Relaxed structures: Sr4Ti4O11

In Sr4Ti4O11, a fraction x of the Ti atoms was replaced by Hf. Every composition used one cell of 19 atoms with 4 of these sites, and the atoms and the lattice relaxed.

Sr4HfTi3O11 (Pm), spin-polarized, relaxed in PBEsol:
{"group": "Pm", "cell": {"a": 5.582, "b": 5.571, "c": 7.933, "beta": 90.08}, "sites": [["Hf", "1a", 0.4981, 0, 0.7481], ["O", "1a", 0.453, 0, 0.0054], ["O", "1a", 0.5534, 0, 0.4936], ["O", "1b", 0.0567, 0.5, 0.9995], ["O", "2c", 0.2378, 0.2578, 0.7103], ["O", "2c", 0.2499, 0.2522, 0.2762], ["O", "2c", 0.7555, 0.2535, 0.2335], ["O", "2c", 0.7572, 0.2599, 0.7718], ["Sr", "1a", 0.002, 0, 0.4907], ["Sr", "1a", 0.9952, 0, 0.0127], ["Sr", "1b", 0.495, 0.5, 0.4925], ["Sr", "1b", 0.5118, 0.5, 0.0136], ["Ti", "1a", 0.4993, 0, 0.2542], ["Ti", "1b", 0.0055, 0.5, 0.2408], ["Ti", "1b", 0.0061, 0.5, 0.7652]]}

Sr4Hf2Ti2O11 (Pm), relaxed in PBEsol:
{"group": "Pm", "cell": {"a": 5.659, "b": 5.64, "c": 7.926, "beta": 90.33}, "sites": [["Hf", "1a", 0.9977, 0, 0.2482], ["Hf", "1b", 0.5029, 0.5, 0.7487], ["O", "1a", 0.9337, 0, 0.997], ["O", "1b", 0.4405, 0.5, 0.4937], ["O", "1b", 0.5524, 0.5, 0.0063], ["O", "2c", 0.2411, 0.2413, 0.7739], ["O", "2c", 0.253, 0.2537, 0.2245], ["O", "2c", 0.7429, 0.2548, 0.2826], ["O", "2c", 0.7581, 0.2442, 0.7174], ["Sr", "1a", 0.4924, 0, 0.0028], ["Sr", "1a", 0.5099, 0, 0.4995], ["Sr", "1b", 0.0038, 0.5, 0.0003], ["Sr", "1b", 0.9985, 0.5, 0.5004], ["Ti", "1a", 0.9995, 0, 0.7529], ["Ti", "1b", 0.5017, 0.5, 0.2535]]}

Sr4Hf3TiO11 (Pm), relaxed in PBEsol:
{"group": "Pm", "cell": {"a": 5.716, "b": 5.704, "c": 8.089, "beta": 90.61}, "sites": [["Hf", "1a", 0.4968, 0, 0.2512], ["Hf", "1a", 0.4995, 0, 0.7484], ["Hf", "1b", 0.0025, 0.5, 0.7566], ["O", "1a", 0.4306, 0, 0], ["O", "1a", 0.5733, 0, 0.4994], ["O", "1b", 0.0795, 0.5, 0.0033], ["O", "2c", 0.2443, 0.2546, 0.2821], ["O", "2c", 0.2478, 0.251, 0.7035], ["O", "2c", 0.751, 0.2515, 0.7938], ["O", "2c", 0.7598, 0.258, 0.2203], ["Sr", "1a", 0.0058, 0, 0.4889], ["Sr", "1a", 0.9937, 0, 0.01], ["Sr", "1b", 0.4775, 0.5, 0.4922], ["Sr", "1b", 0.5123, 0.5, 0.0082], ["Ti", "1b", 0.9993, 0.5, 0.2424]]}

Sr4Hf4O11 (Pmm2), relaxed in r2SCAN:
{"group": "Pmm2", "cell": {"a": 5.799, "b": 8.132, "c": 5.807}, "sites": [["Hf", "2g", 0, 0.2503, 0.0005], ["Hf", "2h", 0.5, 0.2506, 0.5001], ["O", "1a", 0, 0, 0.0761], ["O", "1c", 0.5, 0, 0.4291], ["O", "1d", 0.5, 0.5, 0.5702], ["O", "4i", 0.249, 0.212, 0.7518], ["O", "4i", 0.2495, 0.2874, 0.2501], ["Sr", "1a", 0, 0, 0.5082], ["Sr", "1b", 0, 0.5, 0.4833], ["Sr", "1c", 0.5, 0, 0.9945], ["Sr", "1d", 0.5, 0.5, 0.0063]]}

Sr4Hf4O11 (Pmm2), relaxed in PBEsol:
{"group": "Pmm2", "cell": {"a": 5.776, "b": 8.096, "c": 5.784}, "sites": [["Hf", "2g", 0, 0.2498, 0.0003], ["Hf", "2h", 0.5, 0.2506, 0.4996], ["O", "1a", 0, 0, 0.0809], ["O", "1c", 0.5, 0, 0.4243], ["O", "1d", 0.5, 0.5, 0.5746], ["O", "4i", 0.249, 0.2091, 0.7519], ["O", "4i", 0.2493, 0.2899, 0.25], ["Sr", "1a", 0, 0, 0.5095], ["Sr", "1b", 0, 0.5, 0.4804], ["Sr", "1c", 0.5, 0, 0.9928], ["Sr", "1d", 0.5, 0.5, 0.0064]]}
